Relaxed structures: ZnGeN2

In ZnGeN2, every Ge atom was replaced by Si or Sn. Each began in the structure of ZnGeN2, and the atoms and the lattice relaxed within its symmetry.

ZnGeN2 (R3m), relaxed in PBE (VASP):
{"group": "R3m", "cell": {"a": 3.224, "c": 15.974}, "sites": [["Ge", "3a", 0, 0, 0.9931], ["N", "3a", 0, 0, 0.3717], ["N", "3a", 0, 0, 0.8808], ["Zn", "3a", 0, 0, 0.5044]]}

ZnSiN2 (R3m), relaxed in PBE (VASP):
{"group": "R3m", "cell": {"a": 3.086, "c": 15.69}, "sites": [["N", "3a", 0, 0, 0.1128], ["N", "3a", 0, 0, 0.633], ["Si", "3a", 0, 0, 0.0072], ["Zn", "3a", 0, 0, 0.497]]}

ZnSnN2 (R3m), relaxed in PBE (VASP):
{"group": "R3m", "cell": {"a": 3.425, "c": 16.627}, "sites": [["N", "3a", 0, 0, 0.3774], ["N", "3a", 0, 0, 0.8722], ["Sn", "3a", 0, 0, 0.9947], ["Zn", "3a", 0, 0, 0.5057]]}

ZnSiN2 (R3m), held on the lattice of ZnGeN2, relaxed in PBE (VASP):
{"group": "R3m", "cell": {"a": 3.224, "c": 15.974}, "sites": [["N", "3a", 0, 0, 0.1136], ["N", "3a", 0, 0, 0.6347], ["Si", "3a", 0, 0, 0.0082], ["Zn", "3a", 0, 0, 0.4935]]}
